Relaxed structures: FeMnPtNi

Biaxial strain was applied to FeMnPtNi in the (001) plane. Positive strain is tensile. Indices refer to the conventional cell of the ordered crystal (Pmmm). On the tetragonal axes of the simpler crystal in which Fe and Mn aren't told apart, (001) is of the type {001}. The atoms and the rest of the lattice relaxed, so that the only stress is the imposed one.

FeMnPtNi (Pmmm), +1% biaxial strain in the (001) plane, spin-polarized, relaxed in PBEsol (VASP):
{"group": "Pmmm", "cell": {"a": 3.641, "b": 3.675, "c": 3.698}, "sites": [["Fe", "1a", 0, 0, 0], ["Mn", "1g", 0, 0.5, 0.5], ["Ni", "1d", 0.5, 0, 0.5], ["Pt", "1f", 0.5, 0.5, 0]]}

FeMnPtNi (Pmmm), +2% biaxial strain in the (001) plane, spin-polarized, relaxed in PBEsol (VASP):
{"group": "Pmmm", "cell": {"a": 3.604, "b": 3.712, "c": 3.735}, "sites": [["Fe", "1a", 0, 0, 0], ["Mn", "1g", 0, 0.5, 0.5], ["Ni", "1d", 0.5, 0, 0.5], ["Pt", "1f", 0.5, 0.5, 0]]}

FeMnPtNi (Pmmm), +3% biaxial strain in the (001) plane, spin-polarized, relaxed in PBEsol (VASP):
{"group": "Pmmm", "cell": {"a": 3.566, "b": 3.748, "c": 3.771}, "sites": [["Fe", "1a", 0, 0, 0], ["Mn", "1g", 0, 0.5, 0.5], ["Ni", "1d", 0.5, 0, 0.5], ["Pt", "1f", 0.5, 0.5, 0]]}

FeMnPtNi (Pmmm), +3% biaxial strain in the (001) plane, other dimensions held, spin-polarized, relaxed in PBEsol (VASP):
{"group": "Pmmm", "cell": {"a": 3.679, "b": 3.748, "c": 3.771}, "sites": [["Fe", "1a", 0, 0, 0], ["Mn", "1g", 0, 0.5, 0.5], ["Ni", "1d", 0.5, 0, 0.5], ["Pt", "1f", 0.5, 0.5, 0]]}
